CuInSb (I4mm)

This crystal was derived from CuInSn (Fmm2; itself made from In by substitution) by replacing Sn by Sb.

Structure relaxed by rev-vdW-DF2 in the program VASP.

Computing times, on virtual CPUs of a shared server
Method | k-points | One run
rev-vdW-DF2 (VASP) | 11×11×11 | 97 s on 1 CPU
r2SCAN+rVV10 (VASP) | 11×11×11 | 9.6 min on 1 CPU
One run is the wall time to compute the 3-atom cell from scratch, at fixed geometry with those k-points, plus any analysis of its bands, orbitals and charges, which differs between methods.

A machine-learned potential finds that this structure, once disturbed, distorts and gains at least 85 meV per atom. The density of states is a broadened average over interpolated bands, and can be 20% or more from the value at the Fermi level itself. In a related crystal, the density of states at E_F and mean Fermi velocity still moved on a denser k-mesh. The Fermi velocity is from interpolated bands, which at times puts it 10 to 20% too low.

Property | rev-vdW-DF2
Formation energy (eV/atom) | 0.155
Volume per atom (Å³) | 21.79
Density of states at E_F (states/eV per atom) | 0.42
Mean Fermi velocity (10⁵ m/s) | 8.6

It has no band gap in rev-vdW-DF2.

In rev-vdW-DF2 it is unstable against its elements.

The crystal is tetragonal (I4mm). Its primitive cell in JSON:
{"lattice_angstrom": [[2.2673, 2.2673, 0.0], [-2.2673, 2.2673, 0.0], [2.2673, 0.0, 6.3588]], "species": ["Cu", "In", "Sb"], "fractional": [[0.0041, 0.9959, 0.9918], [0.3589, 0.6411, 0.2821], [0.6369, 0.3631, 0.7261]]}